NbTiGe2 (Pmmm)

NbTiGe2 was built from ZrTiGe2 (Pmm2; itself made from TiSi by substitution) by replacing Zr by Nb.

We optimised the atoms and lattice with plane-wave PBEsol in Quantum ESPRESSO, keeping the symmetry. We then ran rSCAN (GPAW) on the result.

Computing times, on virtual CPUs of a shared server
Method | k-points | One run
PBEsol (Quantum ESPRESSO) | 9×5×7 | 3.5 min on 8 CPUs
rSCAN (GPAW) | 9×5×7 | not given
One run is the wall time to compute the 8-atom cell from scratch, at fixed geometry with those k-points, plus any analysis of its bands, orbitals and charges, which differs between methods.

A machine-learned potential finds that this structure, once disturbed, distorts and gains at least 17 meV per atom. The density of states is a broadened average over interpolated bands, and can be 20% or more from the value at the Fermi level itself.

The crystal is orthorhombic (Pmmm). Its 8-atom cell in POSCAR format:
NbTiGe2
1.0
0 3.6124 0
7.6005 0 0
0 0 -4.6651
Ti Ge Nb
2 4 2
Direct
0 0.5 0.0508
0 0 0.0508
0 0.75 0.5508
0 0.25 0.5508
0.5 0.25 0.0508
0.5 0.75 0.0508
0.5 0.5 0.5508
0.5 0 0.5508

Formation energy (eV/atom): PBEsol gives −0.424
Volume per atom (Å³): PBEsol gives 16.01
Density of states within 0.4 eV of E_F (states/eV per atom): PBEsol gives 0.58, rSCAN gives 0.53

It has no band gap in PBEsol, and the states at the Fermi level are mainly Ti d and Nb d. The machine-learned potential SevenNet-0 has no result, as it relaxes the crystal to another structure.